Computed properties of Hf2PdPtGe2 (Pmc21)

This crystal was derived from NbPtGe (Pnma) by replacing 50% of the Pt by Pd in an ordered pattern, then replacing Nb by Hf.

Structure relaxed by PBEsol in our DFT code. Relaxed separately: the machine-learned potential MACE-MPA-0.

Computing times, on virtual CPUs of a shared AMD EPYC server
Method | k-points | One run
PBEsol (our DFT code) | 5×8×4 | 2.6 min on 1 CPU
r2SCAN (VASP) | 5×8×4 | not given
HSE06 (our DFT code) | 3×5×3 | 2.1 min on 2 CPUs
MACE-MPA-0 | n/a | under 1 s on 1 CPU
One run is the wall time to compute the 12-atom cell from scratch, at fixed geometry with those k-points, plus any analysis of its bands, orbitals and charges, which differs between methods.

Property | PBEsol | MACE-MPA-0
Formation energy (eV/atom) | −0.935 | −0.877
Volume per atom (Å³) | 16.48 | 17.03
Bulk modulus (GPa) | n/a | 180

It has no band gap in PBEsol.

At 0 K, MACE-MPA-0 finds no imaginary vibration in a supercell of 48 atoms.

The crystal is orthorhombic (Pmc21). Its primitive cell in extended XYZ format, in Å:
12
Lattice="6.5816 0 0 0 3.9325 0 0 0 7.6397" pbc="T T T"
Ge 4.938 0.983 2.866
Ge 1.638 2.949 4.747
Ge 4.929 2.949 6.713
Ge 1.647 0.983 0.954
Hf 3.495 0.983 5.218
Hf 3.095 2.949 2.417
Hf 6.385 2.949 1.403
Hf 0.204 0.983 6.242
Pd 4.228 0.983 0.47
Pd 0.938 0.983 3.35
Pt 2.352 2.949 7.159
Pt 5.642 2.949 4.3